Tetragonal W2Cu5Pt7Pd2 from first principles

This crystal was derived from WPt6Ni (P4/mmm) by replacing 41.7% of the Pt by Cu in an ordered pattern, then replacing Ni by Pd.

The geometry is from r2SCAN (VASP, 500 eV cutoff) under symmetry constraints. Values from PBEsol (Quantum ESPRESSO) and the machine-learned potential PET-OMat-S follow a separate relaxation.

Computing times, on virtual CPUs of a shared Intel Xeon server
Method | k-points | One run
r2SCAN (VASP) | 6×6×6 | not given
r2SCAN (GPAW) | 6×6×6 | 19 min on 8 CPUs
PBEsol (Quantum ESPRESSO) | 6×6×6 | not given
PET-OMat-S | n/a | under 1 s on 1 CPU
One run is the wall time to compute the 16-atom cell from scratch, at fixed geometry with those k-points, plus any analysis of its bands, orbitals and charges, which differs between methods.

The density of states is a broadened average over interpolated bands, and can be 20% or more from the value at the Fermi level itself.

Tetragonal, I-42m (No. 121), with a = 5.433 Å, c = 15.429 Å
Pd 4c (0, 1/2, 0)
W 4d (0, 1/2, 1/4)
Pt 4e (0, 0, 0.2470), 2b (0, 0, 1/2), 8i (0.252, 0.252, 0.1269)
Cu 2a (0, 0, 0), 8i (0.252, 0.252, 0.3778)

At 0 K, PET-OMat-S finds no imaginary vibration in a supercell of 64 atoms.

Formation energy (eV/atom): r2SCAN gives −0.114, PBEsol gives −0.115, PET-OMat-S gives −0.109
Volume per atom (Å³): r2SCAN gives 14.23, PBEsol gives 13.94, PET-OMat-S gives 14.52
Bulk modulus (GPa): PET-OMat-S gives 214
Density of states within 0.4 eV of E_F (states/eV per atom): r2SCAN gives 0.59, PBEsol gives 0.62

It has no band gap in r2SCAN, and the states at the Fermi level are mainly Pt d and W d.